VFe2Ni9 (Immm)

VFe2Ni9 was built from VNi3 (I4/mmm) by replacing 66.7% of the V by Fe in an ordered pattern.

Structure relaxed by r2SCAN in a DFT program. Relaxed separately: PBEsol and the machine-learned potential MACE-MPA-0.

Computing times, on virtual CPUs of a shared AMD EPYC server
Method | k-points | One run
r2SCAN | 9×9×9 | 3 min on 2 CPUs
PBEsol | 9×9×9 | 2.5 min on 2 CPUs
r2SCAN (second run) | 9×9×9 | 2 min on 8 CPUs
MACE-MPA-0 | n/a | under 1 s on 1 CPU
One run is the wall time to compute the 12-atom cell from scratch, at fixed geometry with those k-points, plus any analysis of its bands, orbitals and charges, which differs between methods.

r2SCAN tends to overstate a metal's moments. The density of states is a broadened average over interpolated bands, and can be 20% or more from the value at the Fermi level itself. Bulk VFe2Ni9 was computed with parallel spins. At its relaxed geometry under PBEsol, the lower of two antiparallel starts ends within 15 meV per magnetic atom, so the true order is left open.

Property | Method and value
Formation energy (eV/atom) | PBEsol gives −0.122, MACE-MPA-0 gives −0.121
Spin moment per atom (μB) | PBEsol gives 0.68
Volume per atom (Å³) | PBEsol gives 10.64, MACE-MPA-0 gives 11.27
Bulk modulus (GPa) | PBEsol gives 228, MACE-MPA-0 gives 209
Density of states within 0.4 eV of E_F (states/eV per atom) | PBEsol gives 1.05
Shear modulus (GPa) | PBEsol gives 107, MACE-MPA-0 gives 96

At 0 K, r2SCAN finds no imaginary vibration at the zone centre. Its r2SCAN energy of mixing from VNi3 and FeNi3 in the I4/mmm structure is +23 meV/atom.

The crystal is orthorhombic (Immm). Its primitive cell in POSCAR format:
VFe2Ni9
1.0
3.4893 0 0
-1.7447 -5.2849 -3.5332
1.7447 5.2849 -3.5332
Fe V Ni
2 1 9
Direct
0.9994 0.9994 0.0006
0.6672 0.6672 0.3328
0.3333 0.3333 0.6667
0.9971 0.4971 0.5029
0.3333 0.8333 0.1667
0.6695 0.1695 0.8305
0.8333 0.5835 0.9168
0.1665 0.9159 0.583
0.5002 0.2496 0.2493
0.5002 0.7507 0.7504
0.8333 0.0832 0.4165
0.1665 0.417 0.0841